Trigonal W5TiN6 from first principles

W5TiN6 was modelled from W5AlN6 (P3m1; itself made from WN by substitution) by replacing Al by Ti.

Our DFT code relaxed the cell in r2SCAN, with our DFT code's soft PAW datasets, plane waves to 500 eV, Gaussian smearing of 0.1 eV. A copy was also relaxed with the hybrid HSE06 (our DFT code), PBEsol (our DFT code) and the hybrid HISS+SOC (our DFT code).

Computing times, on virtual CPUs of a shared AMD EPYC server
Method | k-points | One run
r2SCAN (our DFT code) | 13×13×2 | 67 s on 1 CPU
PBEsol (our DFT code) | 13×13×2 | 33 s on 1 CPU
TASK (VASP) | 13×13×2 | not given
SCAN (VASP) | 13×13×2 | not given
HSE06 (our DFT code) | 12×12×2 | 89 s on 6 CPUs
HISS+SOC (our DFT code) | 12×12×2 | 3.4 min on 16 CPUs
PBEsol+DMFT (w2dynamics) | 16×16×2 | not given
One run is the wall time to compute the 12-atom cell from scratch, at fixed geometry with those k-points, plus any analysis of its bands, orbitals and charges, which differs between methods. DMFT's k-points and times are for primitive cells, which can have fewer atoms, and one run covers its bands and all the iterations of its loop.

A machine-learned potential finds that this structure, once disturbed, distorts and gains at least 47 meV per atom. HSE06 tends to make a metal's bands too wide and its moments too large, so a GGA is often nearer to measurement. HISS+SOC tends to make a metal's bands too wide and its moments too large, so a GGA is often nearer to measurement. HISS is a doubly range-separated hybrid on PBE, with exact exchange only at middle range. The density of states is a broadened average over interpolated bands, and can be 20% or more from the value at the Fermi level itself.

The crystal is trigonal (P3m1). Its primitive cell in POSCAR format:
W5TiN6
1.0
2.9561 0 0
-1.4781 2.5601 0
0 0 18.6102
N Ti W
6 1 5
Direct
0.3333 0.6667 0.0181
0.6667 0.3333 0.1672
0.3333 0.6667 0.3388
0.6667 0.3333 0.5072
0.3333 0.6667 0.6786
0.6667 0.3333 0.8473
0.3333 0.6667 0.1218
0.6667 0.3333 0.2743
0.3333 0.6667 0.4447
0.6667 0.3333 0.614
0.3333 0.6667 0.7851
0.6667 0.3333 0.9531

Method | Formation energy (eV/atom) | Volume per atom (Å³) | Density of states within 0.4 eV of E_F (states/eV per atom) | Highest phonon at Γ (cm⁻¹)
r2SCAN | −0.358 | 11.74 | 0.56 | n/a
HSE06 | −0.194 | 11.60 | 0.43 | n/a
PBEsol | −0.413 | 11.58 | 0.58 | 754
HISS+SOC | n/a | 11.50 | 0.41 | n/a

It has no band gap in r2SCAN, and the states at the Fermi level are mainly W d. It has none in HSE06 or HISS+SOC either. In Quantum ESPRESSO, PBEsol gives a formation energy of −0.454 eV/atom (while in our DFT code it gives −0.413 eV/atom). Dynamical mean-field theory (PBEsol+DMFT in w2dynamics; U = 4.6 eV and J = 0.57 eV on Ti d; a static U of 6 eV on N p) describes the paramagnet at 600 K. Such results depend on U and J, and some true Mott insulators stay metals. The paramagnet is a Fermi liquid. It has a mass enhancement of 1.0 and no large unscreened d moment.

At 0 K, r2SCAN finds a vibration that is very soft or unstable.